Crystal record: Zr2PtH2 (I4/mmm)

This crystal was built from Zr2PdH2 (I4/mmm) by replacing Pd by Pt.

Method
Structure relaxed by r2SCAN in our DFT code. Relaxed separately: the hybrid HSE06 (our DFT code).

Computing times, on virtual CPUs of a shared AMD EPYC server
Method | k-points | One run
r2SCAN (our DFT code) | 12×12×12 | 50 s on 1 CPU
r2SCAN (VASP) | 12×12×12 | not given
revTPSS (VASP) | 12×12×12 | not given
HSE06 (our DFT code) | 10×10×10 | 72 s on 6 CPUs
HISS (our DFT code) | 10×10×10 | 87 s on 6 CPUs
One run is the wall time to compute the 5-atom cell from scratch, at fixed geometry with those k-points, plus any analysis of its bands, orbitals and charges, which differs between methods.

A machine-learned potential finds that this structure, once disturbed, distorts and gains at least 6 meV per atom. The plasma energy is the unscreened one, from the bands' slopes on the Fermi surface, which was sampled on a fine grid of its own, and not on the k-mesh. It is not the plasmon's energy, which is shifted by transitions between bands. Among metals that have been measured, Drude fits to optical data mostly come within 10% of such values for simple and noble metals. They are up to about 40% lower for transition metals and their compounds, and lower still for strongly correlated ones. The mean over directions is a root mean square. Spin-orbit coupling can matter with Pt: in tests on metals with 5d elements, it lowered the plasma energy by 5% typically and 17% at most. The product ρλ of resistivity and mean free path follows from the Fermi surface alone, which was sampled on a fine grid of its own, and not on the k-mesh. It assumes one mean free path λ for all electrons, and gives neither ρ nor λ by itself. The smaller it is, the less resistivity a thin film's or wire's surfaces add. As a guide to real films it is rough: among metals that have been measured, fits to resistivity against thickness match it for some, and are larger for most, at times tenfold. The mean over directions is a harmonic one. Spin-orbit coupling can matter with Pt: in tests on W and Pt, it raised ρλ by 10 to 25%. HSE06 tends to make a metal's bands too wide and its moments too large, so a GGA is often nearer to measurement.

Structure
data_Zr2PtH2
_symmetry_space_group_name_H-M 'I4/mmm'
_symmetry_Int_Tables_number 139
_cell_length_a 3.262
_cell_length_b 3.262
_cell_length_c 12.215
_cell_angle_alpha 90
_cell_angle_beta 90
_cell_angle_gamma 90
loop_
_atom_site_label
_atom_site_fract_x
_atom_site_fract_y
_atom_site_fract_z
H1 0 0.5 0.25
Zr1 0 0 0.3598
Pt1 0 0 0

Stability
At 0 K, r2SCAN finds no imaginary vibration at the zone centre, though the machine-learned potential SevenNet-0 finds it unstable, with imaginary vibration in a supercell of 20 atoms (down to 39i cm⁻¹).

Properties
Method | Formation energy (eV/atom) | Volume per atom (Å³) | Drude plasma energy (mean over directions), in eV | Resistivity times mean free path, ρλ (mean over directions), in 10⁻¹⁶ Ω m²
r2SCAN | −0.771 | 13.00 | 5.25 | 8.4
HSE06 | −0.784 | 12.92 | n/a | n/a

It has no band gap in r2SCAN, and the states at the Fermi level are mainly Zr d. It has none in HSE06 or HISS either. VdW-DF2 in the program VASP disagrees on the volume per atom, giving 14.04 Å³.